Cd2Hg3SSe4 (R3m)

This crystal was derived from Cd2Zn3SSe4 (R3m; itself made from ZnSe by substitution) by replacing Zn by Hg.

How was it computed?
r2SCAN: meta-GGA DFT (our DFT code), gave the structure
HSE06: hybrid DFT (our DFT code), at the r2SCAN geometry
PBEsol: plane-wave DFT (our DFT code), relaxed for itself
Hartree-Fock+SOC: Hartree-Fock theory (our DFT code), relaxed for itself

Computing times, on virtual CPUs of a shared AMD EPYC server
Method | k-points | One run
r2SCAN (our DFT code) | 7×7×7 | 4.9 min on 1 CPU
PBEsol (our DFT code) | 7×7×7 | 2.6 min on 1 CPU
r2SCAN+rVV10 (our DFT code) | 7×7×7 | 2.1 min on 1 CPU
TASK (VASP) | 7×7×7 | not given
HSE06 (our DFT code) | 4×4×4 | 96 s on 4 CPUs
Hartree-Fock+SOC (our DFT code) | 4×4×4 | 12 min on 16 CPUs
One run is the wall time to compute the 10-atom cell from scratch, at fixed geometry with those k-points, plus any analysis of its bands, orbitals and charges, which differs between methods. Semilocal runs correct the energies, forces and stresses of Hartree-Fock+SOC (our DFT code) for a coarse k-mesh, and a single run's time leaves them out.

The formation energy's elemental references include the S8 molecule. Hartree-Fock is exact exchange with no correlation, and so no screening. Hartree-Fock typically makes a semiconductor's gap 5.9 eV too wide.

Where are the atoms?
The crystal is trigonal (R3m). Its primitive cell in extended XYZ format, in Å:
10
Lattice="0.5209 -3.7078 2.1617 0 0 4.3234 -17.2884 -3.6892 -2.1617" pbc="T T T"
S -4.137 -1.841 2.162
Hg 0.474 -3.714 2.162
Hg -6.687 -2.2 2.162
Hg -9.91 -5.173 2.162
Se -0.621 -2.608 4.323
Se -7.267 -4.802 2.162
Se -11.006 -4.067 0
Se -14.687 -3.324 2.162
Cd -3.26 -2.979 4.323
Cd -13.641 -4.437 0

What does the calculation predict?
Band gap (eV): r2SCAN gives 0.00, HSE06 gives 0.40, PBEsol gives 0.00, Hartree-Fock+SOC gives 5.90
Formation energy (eV/atom): r2SCAN gives −0.457, PBEsol gives −0.354
Volume per atom (Å³): r2SCAN gives 28.55, PBEsol gives 27.84, Hartree-Fock+SOC gives 30.39
Highest TO phonon at Γ (cm⁻¹): r2SCAN gives 251, PBEsol gives 251

It has no band gap in r2SCAN. The force field Stillinger-Weber disagrees on the highest TO phonon at Γ, giving 352 cm⁻¹.

What is known of its stability?
At 0 K, r2SCAN finds no imaginary vibration at the zone centre.